Orthorhombic ZrW2MoSe8 from first principles

This crystal was derived from ZrW2MoS8 (Pmm2; itself made from MoS2 by substitution) by replacing S by Se.

How was it computed?
The geometry is from r2SCAN+D3(BJ) (VASP, 450 eV cutoff) under symmetry constraints. Values from rev-vdW-DF2 (VASP) follow a separate relaxation.

Computing times, on virtual CPUs of a shared Intel Xeon server
Method | k-points | One run
r2SCAN+D3(BJ) (VASP) | 10×3×6 | 3.2 min on 4 CPUs
rev-vdW-DF2 (VASP) | 10×3×6 | 1.8 min on 6 CPUs
HSE06+D3(BJ) (VASP) | 10×4×6 | 1.7 h on 16 CPUs
One run is the wall time to compute the 12-atom cell from scratch, at fixed geometry with those k-points, plus any analysis of its bands, orbitals and charges, which differs between methods. HSE06+D3(BJ) (VASP) takes its exact exchange from every second k-point along each axis.

Optical values are for the mean permittivity over polarisations, from direct transitions, broadened by 0.1 eV or more, and lack excitons, local fields and phonons. They have a k-mesh of their own (14×4×8), which can leave them a few per cent off. In tests on known crystals, the index and extinction at 193 nm were typically 0.1 off, and at times 0.6.

What does the calculation predict?
Property | Method and value
Formation energy (eV/atom) | r2SCAN+D3(BJ) gives −0.776, rev-vdW-DF2 gives −0.691
Volume per atom (Å³) | r2SCAN+D3(BJ) gives 21.53, rev-vdW-DF2 gives 21.49
Reflectance at 589 nm (%) | r2SCAN+D3(BJ) gives 36.0, rev-vdW-DF2 gives 40.7
Refractive index at 589 nm | r2SCAN+D3(BJ) gives 3.87, rev-vdW-DF2 gives 4.32
Extinction coefficient at 193 nm | r2SCAN+D3(BJ) gives 2.24, rev-vdW-DF2 gives 2.22

It has no band gap in r2SCAN+D3(BJ), and the states at the Fermi level are mainly W d and Se p. It has none in HSE06+D3(BJ) either.

Where are the atoms?
Orthorhombic, Pmm2 (No. 25), with a = 3.379 Å, b = 12.950 Å, c = 5.904 Å
Se 2h (1/2, 0.3741, 0.179), 2h (1/2, 0.1256, 0.833), 2g (0, 0.3632, 0.657), 2g (0, 0.1259, 0.334)
Zr 1d (1/2, 1/2, 0.815)
Mo 1c (1/2, 0, 0.167)
W 1a (0, 0, 0.665), 1b (0, 1/2, 0.346)